Tetragonal Pb3MgSe4 from first principles

Pb3MgSe4 was derived from Pb3SnSe4 (I4/mmm; itself made from PbSe by substitution) by replacing Sn by Mg.

The geometry is from r2SCAN (VASP, 500 eV cutoff) under symmetry constraints. Single-point runs followed with G0W0@r2SCAN (VASP). Values from PBEsol (VASP) follow a separate relaxation.

Computing times, on virtual CPUs of a shared Intel Xeon server
Method | k-points | One run
r2SCAN (VASP) | 6×6×6 | 3.4 min on 2 CPUs
PBEsol (VASP) | 6×6×6 | 2.2 min on 1 CPU
LAK (VASP) | 6×6×6 | 3.2 min on 4 CPUs
HSE06 (VASP) | 3×3×3 | 4 min on 8 CPUs
G0W0@r2SCAN (VASP) | 4×4×4 | 95 min on 16 CPUs
evGW@r2SCAN (VASP) | 2×2×2 | 8.7 min on 16 CPUs
One run is the wall time to compute the 8-atom cell from scratch, at fixed geometry with those k-points, plus any analysis of its bands, orbitals and charges, which differs between methods.

A machine-learned potential finds that this structure, once disturbed, distorts and gains at least 10 meV per atom. The G0W0@r2SCAN gap is rough, as its basis and k-mesh aren't fully converged. Spin-orbit coupling is left out of the properties listed below, though the crystal holds Pb. Optical values are for the mean permittivity over polarisations, from direct transitions, broadened by 0.1 eV or more, and lack excitons, local fields and phonons. They have a k-mesh of their own (10×10×10), which can leave them a few per cent off. For G0W0@r2SCAN they come from the transitions of r2SCAN, all moved by the difference between the direct gaps, which can jump by a few tenths of an eV where that gap changes its k-point or its bands. The onset of absorption is not the band gap. In tests on known crystals, it was typically 23% too low in PBEsol and 8% too low in r2SCAN. In tests on transparent crystals, the index at 589 nm was typically 11% too high in PBEsol and 6% too high in r2SCAN.

The crystal is tetragonal, I4/mmm (No. 139), with a = 6.066 Å, c = 11.971 Å. Its sites are Se 4e (0, 0, 0.2270), 4c (0, 1/2, 0); Mg 2a (0, 0, 0); Pb 2b (0, 0, 1/2), 4d (0, 1/2, 1/4).

At 0 K, PBEsol finds it unstable, with imaginary vibration at the zone centre (down to 63i cm⁻¹).

Band gap (eV): r2SCAN gives 0.69, G0W0@r2SCAN gives 1.01, PBEsol gives 0.21
Formation energy (eV/atom): r2SCAN gives −0.814, PBEsol gives −0.669
Volume per atom (Å³): r2SCAN gives 27.53, PBEsol gives 26.69
Onset of strong absorption (10 per μm), in eV: r2SCAN gives 1.86, G0W0@r2SCAN gives 2.14, PBEsol gives 1.48
Reflectance at 589 nm (%): r2SCAN gives 45.5, G0W0@r2SCAN gives 41.7, PBEsol gives 52.0

In r2SCAN the gap is direct; the valence edge is mainly Se p and Pb s; the conduction edge is mainly Pb p and Se s. evGW@r2SCAN tends to overestimate gaps. The self-consistent evGW@r2SCAN in the program VASP gives a band gap of 0.90 eV.